ZnIn2Cl4 (C2/m)

This crystal was built from MgTl2Cl4 (C2/m) by replacing Tl by In, then replacing Mg by Zn.

The geometry is from r2SCAN+rVV10 (our DFT code, 500 eV cutoff) under symmetry constraints. Single-point runs followed with the hybrid HSE06 (our DFT code). Values from rVV10 (our DFT code) follow a separate relaxation.

Computing times, on virtual CPUs of a shared AMD EPYC server
Method | k-points | One run
r2SCAN+rVV10 (our DFT code) | 10×10×5 | 1.7 min on 1 CPU
rVV10 (our DFT code) | 10×10×5 | 75 s on 1 CPU
r2SCAN (our DFT code) | 10×10×5 | 62 s on 1 CPU
DD-RSH-CAM (our DFT code) | 6×6×3 | 79 s on 2 CPUs
HSE06 (our DFT code) | 10×10×5 | 57 s on 8 CPUs
One run is the wall time to compute the 7-atom cell from scratch, at fixed geometry with those k-points, plus any analysis of its bands, orbitals and charges, which differs between methods. One run of DD-RSH-CAM (our DFT code) leaves out the run for its permittivity.

A machine-learned potential finds that this structure, once disturbed, distorts and gains at least 50 meV per atom.

The crystal is monoclinic (C2/m). Its primitive cell in JSON:
{"lattice_angstrom": [[0.0, -3.6867, 0.0], [-6.186, 1.8433, -0.4335], [2.7225, 0.0, -7.5305]], "species": ["Zn", "Cl", "Cl", "Cl", "Cl", "In", "In"], "fractional": [[0.0, 0.0, 0.0], [0.9835, 0.9669, 0.6975], [0.0165, 0.0331, 0.3025], [0.6416, 0.2833, 0.0385], [0.3584, 0.7167, 0.9615], [0.6653, 0.3306, 0.6781], [0.3347, 0.6694, 0.3219]]}

Property | Method and value
Band gap (eV) | r2SCAN+rVV10 gives 2.52, HSE06 gives 2.91, rVV10 gives 2.53
Formation energy (eV/atom) | r2SCAN+rVV10 gives −1.165, rVV10 gives −1.133
Volume per atom (Å³) | r2SCAN+rVV10 gives 25.16, rVV10 gives 26.03
Bulk modulus (GPa) | rVV10 gives 19

In r2SCAN+rVV10 the gap is indirect; the valence edge is mainly In s and Cl p; the conduction edge is mainly In p. Local-orbital LDA in the program SIESTA disagrees on the volume per atom, giving 22.50 Å³.

At 0 K, r2SCAN+rVV10 finds no imaginary vibration at the zone centre.